ZrNi5Pt3 (Imm2)

This crystal was derived from TiPt8 (I4/mmm) by replacing Ti by Zr, then replacing 62.5% of the Pt by Ni in an ordered pattern.

How was it computed?
The geometry is from r2SCAN (VASP, 450 eV cutoff) under symmetry constraints. Single-point runs followed with N12 (VASP). Values from PBEsol (Quantum ESPRESSO) and the machine-learned potential SevenNet-0 follow a separate relaxation.

Computing times, on virtual CPUs of a shared AMD EPYC server
Method | k-points | One run
r2SCAN (VASP) | 9×9×9 | not given
r2SCAN (GPAW) | 9×9×9 | 40 min on 8 CPUs
PBEsol (Quantum ESPRESSO) | 9×9×9 | not given
N12 (VASP) | 9×9×9 | not given
SevenNet-0 | n/a | under 1 s on 1 CPU
PBEsol+DMFT (w2dynamics) | 10×10×10 | not given
One run is the wall time to compute the 9-atom cell from scratch, at fixed geometry with those k-points, plus any analysis of its bands, orbitals and charges, which differs between methods. DMFT's k-points and times are for primitive cells, which can have fewer atoms, and one run covers its bands and all the iterations of its loop.

r2SCAN tends to overstate a metal's moments. N12 is a nonseparable gradient functional of the Minnesota family, fitted to molecules and solids. The density of states is a broadened average over interpolated bands, and can be 20% or more from the value at the Fermi level itself. The spins were started parallel, and another order may lie lower.

Where are the atoms?
data_ZrNi5Pt3
_symmetry_space_group_name_H-M 'Imm2'
_symmetry_Int_Tables_number 44
_cell_length_a 3.719
_cell_length_b 8.096
_cell_length_c 7.984
_cell_angle_alpha 90
_cell_angle_beta 90
_cell_angle_gamma 90
loop_
_atom_site_label
_atom_site_fract_x
_atom_site_fract_y
_atom_site_fract_z
Zr1 0 0 0.0032
Ni1 0 0.3268 0.6675
Pt1 0 0.3287 0.3292
Ni2 0 0 0.6597
Pt2 0 0 0.3375
Ni3 0 0.3403 0.003

What does the calculation predict?
Property | r2SCAN | PBEsol | SevenNet-0 | N12
Formation energy (eV/atom) | −0.359 | −0.337 | −0.335 | n/a
Spin moment per atom (μB) | 0.36 | 0.21 | n/a | 0.17
Volume per atom (Å³) | 13.35 | 13.03 | 13.66 | n/a
Bulk modulus (GPa) | n/a | n/a | 213 | n/a
Density of states within 0.4 eV of E_F (states/eV per atom) | 0.84 | 1.19 | n/a | 1.26

It has no band gap in r2SCAN, and the states at the Fermi level are mainly Ni d. Dynamical mean-field theory (PBEsol+DMFT in w2dynamics; U = 8.5 eV and J = 0.93 eV on Ni d) describes the paramagnet at 600 K. Such results depend on U and J. The paramagnet is a Fermi liquid. It has a mass enhancement of 2.0 and no large unscreened d moment.

What is known of its stability?
At 0 K, SevenNet-0 finds no imaginary vibration in a supercell of 72 atoms.